Relaxed structures: Ta5Sb

The crystal structure of Ta5Sb was changed from P2/m to P-62m or Cmmm. The composition was held, and the atoms and the lattice relaxed within each structure's symmetry.

Ta5Sb (P2/m), relaxed in PBEsol (our DFT code):
{"group": "P2/m", "cell": {"a": 4.59, "b": 3.466, "c": 7.03, "beta": 104.31}, "sites": [["Sb", "1e", 0.5, 0.5, 0], ["Ta", "1a", 0, 0, 0], ["Ta", "2m", 0.3101, 0, 0.6585], ["Ta", "2n", 0.1834, 0.5, 0.3282]]}

Ta5Sb (P2/m), relaxed in MS-B86bl (VASP):
{"group": "P2/m", "cell": {"a": 4.601, "b": 3.477, "c": 7.051, "beta": 104.48}, "sites": [["Sb", "1e", 0.5, 0.5, 0], ["Ta", "1a", 0, 0, 0], ["Ta", "2m", 0.3104, 0, 0.6579], ["Ta", "2n", 0.1822, 0.5, 0.3279]]}

Ta5Sb (P2/m), relaxed in LDA (SIESTA):
{"group": "P2/m", "cell": {"a": 4.546, "b": 3.439, "c": 7.003, "beta": 105.11}, "sites": [["Sb", "1e", 0.5, 0.5, 0], ["Ta", "1a", 0, 0, 0], ["Ta", "2m", 0.3105, 0, 0.6556], ["Ta", "2n", 0.1799, 0.5, 0.3279]]}

Ta5Sb (P-62m), unstable to distortion according to a learned potential, relaxed in PBEsol (our DFT code):
{"group": "P-62m", "cell": {"a": 5.06, "c": 4.952}, "sites": [["Sb", "1a", 0, 0, 0], ["Ta", "2c", "1/3", "2/3", 0], ["Ta", "3g", 0, 0.3386, 0.5]]}

Ta5Sb (P-62m), unstable to distortion according to a learned potential, relaxed in MS-B86bl (VASP):
{"group": "P-62m", "cell": {"a": 5.072, "c": 4.965}, "sites": [["Sb", "1a", 0, 0, 0], ["Ta", "2c", "1/3", "2/3", 0], ["Ta", "3g", 0, 0.3391, 0.5]]}

Ta5Sb (P-62m), unstable to distortion according to a learned potential, relaxed in LDA (SIESTA):
{"group": "P-62m", "cell": {"a": 5.02, "c": 4.905}, "sites": [["Sb", "1a", 0, 0, 0], ["Ta", "2c", "1/3", "2/3", 0], ["Ta", "3g", 0, 0.3394, 0.5]]}

Ta5Sb (Cmmm), relaxed in PBEsol (our DFT code):
{"group": "Cmmm", "cell": {"a": 4.565, "b": 13.59, "c": 3.491}, "sites": [["Sb", "2c", 0, 0.5, 0.5], ["Ta", "2a", 0, 0, 0], ["Ta", "4i", 0, 0.3282, 0], ["Ta", "4j", 0, 0.1633, 0.5]]}

Ta5Sb (Cmmm), relaxed in MS-B86bl (VASP):
{"group": "Cmmm", "cell": {"a": 4.577, "b": 13.624, "c": 3.5}, "sites": [["Sb", "2c", 0, 0.5, 0.5], ["Ta", "2a", 0, 0, 0], ["Ta", "4i", 0, 0.3279, 0], ["Ta", "4j", 0, 0.1631, 0.5]]}

Ta5Sb (Cmmm), relaxed in LDA (SIESTA):
{"group": "Cmmm", "cell": {"a": 4.533, "b": 13.507, "c": 3.451}, "sites": [["Sb", "2c", 0, 0.5, 0.5], ["Ta", "2a", 0, 0, 0], ["Ta", "4i", 0, 0.327, 0], ["Ta", "4j", 0, 0.1634, 0.5]]}
